Relaxed structures: TiNb2C2

In TiNb2C2, every Nb atom was replaced by Cr, Ta or W. Each began in the structure of TiNb2C2, and the atoms and the lattice relaxed within its symmetry.

TiNb2C2 (Immm), relaxed in optB86b-vdW (VASP):
{"group": "Immm", "cell": {"a": 3.139, "b": 4.411, "c": 9.315}, "sites": [["C", "4j", 0, 0.5, 0.3387], ["Nb", "4i", 0, 0, 0.3211], ["Ti", "2a", 0, 0, 0]]}

TiNb2C2 (Immm), relaxed in BEEF-vdW (VASP):
{"group": "Immm", "cell": {"a": 3.143, "b": 4.405, "c": 9.333}, "sites": [["C", "4j", 0, 0.5, 0.3377], ["Nb", "4i", 0, 0, 0.3204], ["Ti", "2a", 0, 0, 0]]}

TiNb2C2 (Immm), relaxed in r2SCAN+rVV10 (our DFT code):
{"group": "Immm", "cell": {"a": 3.133, "b": 4.389, "c": 9.321}, "sites": [["C", "4j", 0, 0.5, 0.338], ["Nb", "4i", 0, 0, 0.3201], ["Ti", "2a", 0, 0, 0]]}

TiTa2C2 (Immm), relaxed in BEEF-vdW (VASP):
{"group": "Immm", "cell": {"a": 3.138, "b": 4.384, "c": 9.307}, "sites": [["C", "4j", 0, 0.5, 0.3362], ["Ta", "4i", 0, 0, 0.3227], ["Ti", "2a", 0, 0, 0]]}

TiTa2C2 (Immm), relaxed in r2SCAN+rVV10 (our DFT code):
{"group": "Immm", "cell": {"a": 3.123, "b": 4.354, "c": 9.286}, "sites": [["C", "4j", 0, 0.5, 0.3362], ["Ta", "4i", 0, 0, 0.3222], ["Ti", "2a", 0, 0, 0]]}

TiTa2C2 (Immm), relaxed in HSEsol+SOC (our DFT code):
{"group": "Immm", "cell": {"a": 3.102, "b": 4.322, "c": 9.239}, "sites": [["C", "4j", 0, 0.5, 0.3376], ["Ta", "4i", 0, 0, 0.3207], ["Ti", "2a", 0, 0, 0]]}

TiTa2C2 (Immm), relaxed in LDA (SIESTA):
{"group": "Immm", "cell": {"a": 3.091, "b": 4.327, "c": 9.155}, "sites": [["C", "4j", 0, 0.5, 0.3364], ["Ta", "4i", 0, 0, 0.3229], ["Ti", "2a", 0, 0, 0]]}

TiW2C2 (Immm), relaxed in BEEF-vdW (VASP):
{"group": "Immm", "cell": {"a": 3.027, "b": 4.304, "c": 9.094}, "sites": [["C", "4j", 0, 0.5, 0.3357], ["Ti", "2a", 0, 0, 0], ["W", "4i", 0, 0, 0.327]]}

TiW2C2 (Immm), relaxed in r2SCAN+rVV10 (our DFT code):
{"group": "Immm", "cell": {"a": 3.007, "b": 4.28, "c": 9.05}, "sites": [["C", "4j", 0, 0.5, 0.3356], ["Ti", "2a", 0, 0, 0], ["W", "4i", 0, 0, 0.3269]]}

TiW2C2 (Immm), relaxed in HSEsol+SOC (our DFT code):
{"group": "Immm", "cell": {"a": 2.979, "b": 4.247, "c": 9.007}, "sites": [["C", "4j", 0, 0.5, 0.3369], ["Ti", "2a", 0, 0, 0], ["W", "4i", 0, 0, 0.3255]]}

TiW2C2 (Immm), held on the lattice of TiNb2C2, relaxed in r2SCAN (our DFT code):
{"group": "Immm", "cell": {"a": 3.14, "b": 4.395, "c": 9.349}, "sites": [["C", "4j", 0, 0.5, 0.3364], ["Ti", "2a", 0, 0, 0], ["W", "4i", 0, 0, 0.3174]]}

TiW2C2 (Immm), held on the lattice of TiNb2C2, relaxed in PBEsol (our DFT code):
{"group": "Immm", "cell": {"a": 3.117, "b": 4.372, "c": 9.254}, "sites": [["C", "4j", 0, 0.5, 0.3364], ["Ti", "2a", 0, 0, 0], ["W", "4i", 0, 0, 0.3191]]}

TiW2C2 (Immm), held on the lattice of TiNb2C2, relaxed in BEEF-vdW (VASP):
{"group": "Immm", "cell": {"a": 3.143, "b": 4.405, "c": 9.333}, "sites": [["C", "4j", 0, 0.5, 0.3363], ["Ti", "2a", 0, 0, 0], ["W", "4i", 0, 0, 0.3196]]}

TiW2C2 (Immm), held on the lattice of TiNb2C2, relaxed in r2SCAN+rVV10 (our DFT code):
{"group": "Immm", "cell": {"a": 3.133, "b": 4.389, "c": 9.321}, "sites": [["C", "4j", 0, 0.5, 0.3363], ["Ti", "2a", 0, 0, 0], ["W", "4i", 0, 0, 0.3183]]}

TiW2C2 (Immm), held on the lattice of TiNb2C2, relaxed in HSEsol+SOC (our DFT code):
{"group": "Immm", "cell": {"a": 3.107, "b": 4.341, "c": 9.266}, "sites": [["C", "4j", 0, 0.5, 0.3376], ["Ti", "2a", 0, 0, 0], ["W", "4i", 0, 0, 0.317]]}

TiW2C2 (Immm), held on the lattice of TiNb2C2, relaxed in HSE06 (our DFT code):
{"group": "Immm", "cell": {"a": 3.126, "b": 4.36, "c": 9.325}, "sites": [["C", "4j", 0, 0.5, 0.3375], ["Ti", "2a", 0, 0, 0], ["W", "4i", 0, 0, 0.3168]]}

TiW2C2 (Immm), held on the lattice of TiNb2C2, relaxed in LDA (SIESTA):
{"group": "Immm", "cell": {"a": 3.101, "b": 4.36, "c": 9.195}, "sites": [["C", "4j", 0, 0.5, 0.3363], ["Ti", "2a", 0, 0, 0], ["W", "4i", 0, 0, 0.3201]]}
